Relaxed structures: Ru2Pt5AgAl7

One point defect at a time was put into Ru2Pt5AgAl7: Ru vacancy (site 1 of 2); Pt vacancy (site 5 of 5). The perfect cell has 45 atoms. Its lattice was held, and the atoms relaxed.

Ru2Pt5AgAl7 (Cm), relaxed in r2SCAN:
{"group": "Cm", "cell": {"a": 6.897, "b": 3.982, "c": 19.132, "beta": 96.9}, "sites": [["Ag", "2a", 0.446, 0, 0.3388], ["Al", "2a", 0.0481, 0, 0.1433], ["Al", "2a", 0.0508, 0.5, 0.6531], ["Al", "2a", 0.1533, 0, 0.4607], ["Al", "2a", 0.246, 0, 0.7382], ["Al", "2a", 0.2523, 0.5, 0.2567], ["Al", "2a", 0.3491, 0.5, 0.5478], ["Al", "2a", 0.3531, 0, 0.0583], ["Pt", "2a", 0.0041, 0, 0.0114], ["Pt", "2a", 0.095, 0.5, 0.785], ["Pt", "2a", 0.1995, 0, 0.599], ["Pt", "2a", 0.3051, 0.5, 0.4162], ["Pt", "2a", 0.3987, 0, 0.195], ["Ru", "2a", 0.1403, 0.5, 0.9209], ["Ru", "2a", 0.4586, 0.5, 0.8755]]}

Ru2Pt5AgAl7 (Cm), relaxed in PBEsol:
{"group": "Cm", "cell": {"a": 6.948, "b": 4.012, "c": 18.535, "beta": 97.18}, "sites": [["Ag", "2a", 0.4466, 0, 0.3395], ["Al", "2a", 0.0461, 0, 0.1411], ["Al", "2a", 0.0527, 0.5, 0.6557], ["Al", "2a", 0.1533, 0, 0.4584], ["Al", "2a", 0.2489, 0, 0.7448], ["Al", "2a", 0.252, 0.5, 0.2574], ["Al", "2a", 0.3498, 0, 0.0521], ["Al", "2a", 0.3505, 0.5, 0.5497], ["Pt", "2a", 0.0008, 0, 0.0056], ["Pt", "2a", 0.0977, 0.5, 0.7908], ["Pt", "2a", 0.2011, 0, 0.6011], ["Pt", "2a", 0.3051, 0.5, 0.4142], ["Pt", "2a", 0.3967, 0, 0.1927], ["Ru", "2a", 0.1428, 0.5, 0.9306], ["Ru", "2a", 0.4558, 0.5, 0.8661]]}

A neutral Ru vacancy (site 1 of 2) in Ru2Pt5AgAl7 (Cm), 45-atom cell, relaxed in r2SCAN:
44
Lattice="-5.9727 3.4483 0 5.9727 3.4483 0 -1.9909 -1.1494 -18.9931" pbc="T T T"
Pt -3.979 2.277 -18.932
Pt 0.013 2.306 -18.931
Pt 3.964 2.313 -18.932
Al -1.949 1.174 -18.037
Al -3.983 4.549 -18.049
Al -0.043 4.622 -18.049
Al -3.98 2.225 -16.408
Al 0.06 2.333 -16.406
Al 3.919 2.337 -16.408
Pt -1.934 1.183 -15.371
Pt -3.981 4.529 -15.4
Pt -0.059 4.633 -15.4
Al 1.997 3.452 -14.338
Al -0.006 0.004 -14.112
Al -1.99 3.441 -14.112
Ag -2.055 1.112 -12.557
Ag 1.992 1.238 -12.628
Ag 0.078 4.555 -12.628
Pt -5.913 3.419 -11.079
Pt -1.987 3.515 -11.079
Pt 1.936 3.417 -10.964
Al -0.095 2.244 -10.196
Al -3.899 2.275 -10.201
Al 4.003 2.383 -10.201
Al -5.83 3.368 -8.542
Al 1.85 3.367 -8.493
Al -1.989 3.612 -8.542
Pt -3.838 2.232 -7.515
Pt -0.158 2.208 -7.513
Pt 3.996 2.457 -7.515
Al 1.99 1.157 -6.539
Al 0.006 4.593 -6.539
Al -2.006 1.141 -6.194
Al -3.96 2.287 -4.781
Al -0.033 2.28 -4.789
Al 3.982 2.324 -4.781
Pt 1.987 1.151 -4.068
Pt 0 4.593 -4.068
Pt -1.995 1.147 -3.628
Ru -5.877 3.392 -2.549
Ru 1.892 3.391 -2.548
Ru -1.992 3.559 -2.549
Ru -3.98 4.596 -1.463
Ru -0.001 4.6 -1.463

A neutral Ru vacancy (site 1 of 2) in Ru2Pt5AgAl7 (Cm), 45-atom cell, relaxed in PBEsol:
44
Lattice="-6.0175 3.4742 0 6.0175 3.4742 0 -2.0058 -1.1581 -18.3898" pbc="T T T"
Pt -2.028 -1.137 -18.355
Pt -4.004 2.287 -18.355
Pt 0.031 2.334 -18.354
Al -1.951 1.19 -17.51
Al -4.007 4.578 -17.519
Al -0.045 4.664 -17.519
Al -4.005 2.25 -15.857
Al 0.061 2.351 -15.854
Al 3.958 2.355 -15.857
Pt -1.953 1.189 -14.882
Pt -4.007 4.577 -14.904
Pt -0.046 4.664 -14.904
Al 2.015 3.48 -13.76
Al -0.003 0.005 -13.648
Al -2.003 3.469 -13.648
Ag 2.006 1.198 -12.186
Ag 0.034 4.613 -12.186
Ag -2.036 1.141 -12.135
Pt -5.981 3.453 -10.763
Pt -2.006 3.517 -10.763
Pt 1.969 3.453 -10.712
Al -3.96 2.294 -9.929
Al -0.06 2.281 -9.929
Al 4.019 2.372 -9.929
Al -5.912 3.41 -8.259
Al -2.008 3.598 -8.259
Al 1.896 3.411 -8.239
Pt -0.127 2.243 -7.268
Pt -3.899 2.254 -7.267
Pt 4.014 2.445 -7.267
Al 2.001 1.16 -6.358
Al -0.001 4.627 -6.358
Al -2.016 1.152 -6.032
Al -3.972 2.289 -4.567
Al -0.052 2.286 -4.576
Al 4.008 2.364 -4.567
Pt 1.998 1.158 -3.925
Pt -0.004 4.626 -3.925
Pt -2.009 1.156 -3.385
Ru -5.906 3.403 -2.548
Ru 1.886 3.405 -2.547
Ru -2.011 3.606 -2.548
Ru -4.005 4.633 -1.35
Ru 0.004 4.637 -1.35

A neutral Pt vacancy (site 5 of 5) in Ru2Pt5AgAl7 (Cm), 45-atom cell, relaxed in r2SCAN:
44
Lattice="-5.9727 3.4483 0 5.9727 3.4483 0 -1.9909 -1.1494 -18.9931" pbc="T T T"
Pt -4.069 2.339 -18.585
Pt 0.089 2.35 -18.587
Pt -2 5.652 -18.585
Al -3.985 4.588 -17.606
Al -0.01 4.6 -17.606
Al -3.908 2.246 -16.058
Al -0.072 2.257 -16.06
Al 3.973 2.39 -16.058
Pt -3.985 4.59 -15.044
Pt -0.008 4.599 -15.044
Ag -1.995 1.147 -14.266
Al -5.736 3.308 -13.757
Al 1.743 3.305 -13.761
Al -1.994 3.724 -13.757
Ag 1.989 1.15 -12.185
Ag -0.001 4.596 -12.185
Pt -0.561 0.324 -11.273
Pt -1.991 2.801 -11.273
Pt 2.548 3.77 -11.27
Al -4.343 2.508 -10.414
Al 0.36 2.507 -10.407
Al -1.99 5.33 -10.414
Al -0.18 0.112 -8.713
Al -1.984 3.237 -8.713
Al 2.172 3.553 -8.706
Pt -4.1 2.374 -7.719
Pt 0.124 2.37 -7.703
Pt -1.985 5.607 -7.719
Al -1.982 1.154 -6.662
Al 1.995 1.154 -6.549
Al 0.006 4.599 -6.549
Al -3.979 2.305 -4.981
Al -1.984 5.747 -4.981
Al 0.016 2.308 -4.941
Pt -2.004 1.142 -4.098
Pt -3.947 4.584 -4.033
Pt 0.006 4.635 -4.033
Ru 0 0.129 -2.25
Ru -1.88 3.384 -2.25
Ru 1.868 3.377 -2.244
Ru -2.097 1.088 -1.475
Ru -3.887 4.534 -1.424
Ru -0.008 4.712 -1.424
Al 0.001 2.299 -0.156

A neutral Pt vacancy (site 5 of 5) in Ru2Pt5AgAl7 (Cm), 45-atom cell, relaxed in PBEsol:
44
Lattice="-6.0175 3.4742 0 6.0175 3.4742 0 -2.0058 -1.1581 -18.3898" pbc="T T T"
Pt -4.018 2.298 -18.008
Pt 0.009 2.322 -18.019
Pt 3.993 2.32 -18.008
Al -4.019 4.615 -17.161
Al -0.019 4.635 -17.161
Al -3.903 2.239 -15.516
Al -0.113 2.251 -15.527
Al 3.999 2.449 -15.516
Pt -4.021 4.625 -14.595
Pt -0.011 4.628 -14.595
Ag -2.008 1.157 -13.585
Al 1.75 3.327 -13.353
Al -5.769 3.321 -13.348
Al -2.014 3.766 -13.348
Ag 2 1.16 -11.762
Ag -0.001 4.627 -11.762
Pt -0.589 0.338 -10.957
Pt -2.008 2.795 -10.957
Pt 2.589 3.811 -10.955
Al -4.377 2.527 -10.12
Al 0.36 2.524 -10.105
Al -2.006 5.369 -10.12
Al -0.159 0.103 -8.414
Al -1.996 3.285 -8.414
Al 2.166 3.567 -8.405
Pt -4.115 2.384 -7.476
Pt -1.998 5.667 -7.476
Pt 0.108 2.378 -7.444
Al -1.996 1.164 -6.426
Al 2.01 1.165 -6.346
Al 0.008 4.633 -6.346
Al -3.999 2.319 -4.753
Al 4.02 2.325 -4.753
Al 0.013 2.324 -4.673
Pt -2.034 1.142 -3.903
Pt -3.953 4.609 -3.861
Pt 0.009 4.694 -3.861
Ru 0.007 0.173 -2.242
Ru -1.853 3.394 -2.242
Ru 1.853 3.386 -2.247
Ru -3.848 4.527 -1.286
Ru 3.845 4.536 -1.332
Ru -0.009 4.826 -1.286
Al 0.006 2.319 -0.461
